Relaxed structures: Mg2HgZn3S6

In Mg2HgZn3S6, every S atom was replaced by Se or Te. Each began in the structure of Mg2HgZn3S6, and the atoms and the lattice relaxed within its symmetry.

Mg2HgZn3S6 (P3m1), relaxed in r2SCAN (our DFT code):
{"group": "P3m1", "cell": {"a": 3.925, "c": 19.431}, "sites": [["Hg", "1a", 0, 0, 0.3398], ["Mg", "1b", "1/3", "2/3", 0.9998], ["Mg", "1c", "2/3", "1/3", 0.8289], ["S", "1a", 0, 0, 0.4699], ["S", "1a", 0, 0, 0.785], ["S", "1b", "1/3", "2/3", 0.1259], ["S", "1b", "1/3", "2/3", 0.6275], ["S", "1c", "2/3", "1/3", 0.2829], ["S", "1c", "2/3", "1/3", 0.9548], ["Zn", "1a", 0, 0, 0.665], ["Zn", "1b", "1/3", "2/3", 0.5071], ["Zn", "1c", "2/3", "1/3", 0.1636]]}

Mg2HgZn3S6 (P3m1), relaxed in LDA (SIESTA):
{"group": "P3m1", "cell": {"a": 3.889, "c": 19.237}, "sites": [["Hg", "1a", 0, 0, 0.3399], ["Mg", "1b", "1/3", "2/3", 0.0009], ["Mg", "1c", "2/3", "1/3", 0.8283], ["S", "1a", 0, 0, 0.4695], ["S", "1a", 0, 0, 0.7835], ["S", "1b", "1/3", "2/3", 0.1278], ["S", "1b", "1/3", "2/3", 0.6265], ["S", "1c", "2/3", "1/3", 0.2845], ["S", "1c", "2/3", "1/3", 0.9549], ["Zn", "1a", 0, 0, 0.6632], ["Zn", "1b", "1/3", "2/3", 0.5061], ["Zn", "1c", "2/3", "1/3", 0.165]]}

Mg2HgZn3Se6 (P3m1), relaxed in PBEsol (our DFT code):
{"group": "P3m1", "cell": {"a": 4.102, "c": 20.283}, "sites": [["Hg", "1a", 0, 0, 0.3391], ["Mg", "1b", "1/3", "2/3", 0.0011], ["Mg", "1c", "2/3", "1/3", 0.8287], ["Se", "1a", 0, 0, 0.4684], ["Se", "1a", 0, 0, 0.7837], ["Se", "1b", "1/3", "2/3", 0.1283], ["Se", "1b", "1/3", "2/3", 0.6262], ["Se", "1c", "2/3", "1/3", 0.2851], ["Se", "1c", "2/3", "1/3", 0.9552], ["Zn", "1a", 0, 0, 0.6635], ["Zn", "1b", "1/3", "2/3", 0.5054], ["Zn", "1c", "2/3", "1/3", 0.1654]]}

Mg2HgZn3Te6 (P3m1), relaxed in r2SCAN (our DFT code):
{"group": "P3m1", "cell": {"a": 4.448, "c": 21.992}, "sites": [["Hg", "1a", 0, 0, 0.3381], ["Mg", "1b", "1/3", "2/3", 0.0024], ["Mg", "1c", "2/3", "1/3", 0.8288], ["Te", "1a", 0, 0, 0.4661], ["Te", "1a", 0, 0, 0.783], ["Te", "1b", "1/3", "2/3", 0.1299], ["Te", "1b", "1/3", "2/3", 0.6247], ["Te", "1c", "2/3", "1/3", 0.2876], ["Te", "1c", "2/3", "1/3", 0.9557], ["Zn", "1a", 0, 0, 0.6624], ["Zn", "1b", "1/3", "2/3", 0.5035], ["Zn", "1c", "2/3", "1/3", 0.1677]]}

Mg2HgZn3Te6 (P3m1), relaxed in PBEsol (our DFT code):
{"group": "P3m1", "cell": {"a": 4.416, "c": 21.854}, "sites": [["Hg", "1a", 0, 0, 0.3383], ["Mg", "1b", "1/3", "2/3", 0.0033], ["Mg", "1c", "2/3", "1/3", 0.8286], ["Te", "1a", 0, 0, 0.4659], ["Te", "1a", 0, 0, 0.7817], ["Te", "1b", "1/3", "2/3", 0.1313], ["Te", "1b", "1/3", "2/3", 0.6241], ["Te", "1c", "2/3", "1/3", 0.2883], ["Te", "1c", "2/3", "1/3", 0.9558], ["Zn", "1a", 0, 0, 0.6614], ["Zn", "1b", "1/3", "2/3", 0.503], ["Zn", "1c", "2/3", "1/3", 0.1685]]}

Mg2HgZn3Te6 (P3m1), relaxed in LDA (SIESTA):
{"group": "P3m1", "cell": {"a": 4.404, "c": 21.706}, "sites": [["Hg", "1a", 0, 0, 0.3379], ["Mg", "1b", "1/3", "2/3", 0.0032], ["Mg", "1c", "2/3", "1/3", 0.8288], ["Te", "1a", 0, 0, 0.4658], ["Te", "1a", 0, 0, 0.7824], ["Te", "1b", "1/3", "2/3", 0.1312], ["Te", "1b", "1/3", "2/3", 0.6244], ["Te", "1c", "2/3", "1/3", 0.2883], ["Te", "1c", "2/3", "1/3", 0.9561], ["Zn", "1a", 0, 0, 0.6615], ["Zn", "1b", "1/3", "2/3", 0.503], ["Zn", "1c", "2/3", "1/3", 0.1675]]}

Mg2HgZn3Se6 (P3m1), held on the lattice of Mg2HgZn3S6, relaxed in r2SCAN (our DFT code):
{"group": "P3m1", "cell": {"a": 3.925, "c": 19.432}, "sites": [["Hg", "1a", 0, 0, 0.3411], ["Mg", "1b", "1/3", "2/3", 0.9998], ["Mg", "1c", "2/3", "1/3", 0.8297], ["Se", "1a", 0, 0, 0.4703], ["Se", "1a", 0, 0, 0.7856], ["Se", "1b", "1/3", "2/3", 0.1255], ["Se", "1b", "1/3", "2/3", 0.6279], ["Se", "1c", "2/3", "1/3", 0.2821], ["Se", "1c", "2/3", "1/3", 0.9548], ["Zn", "1a", 0, 0, 0.6648], ["Zn", "1b", "1/3", "2/3", 0.5065], ["Zn", "1c", "2/3", "1/3", 0.162]]}

Mg2HgZn3Se6 (P3m1), held on the lattice of Mg2HgZn3S6, relaxed in PBEsol (our DFT code):
{"group": "P3m1", "cell": {"a": 3.905, "c": 19.326}, "sites": [["Hg", "1a", 0, 0, 0.341], ["Mg", "1b", "1/3", "2/3", 0.0007], ["Mg", "1c", "2/3", "1/3", 0.8295], ["Se", "1a", 0, 0, 0.4701], ["Se", "1a", 0, 0, 0.7846], ["Se", "1b", "1/3", "2/3", 0.1268], ["Se", "1b", "1/3", "2/3", 0.6274], ["Se", "1c", "2/3", "1/3", 0.2827], ["Se", "1c", "2/3", "1/3", 0.9549], ["Zn", "1a", 0, 0, 0.6638], ["Zn", "1b", "1/3", "2/3", 0.5059], ["Zn", "1c", "2/3", "1/3", 0.1625]]}
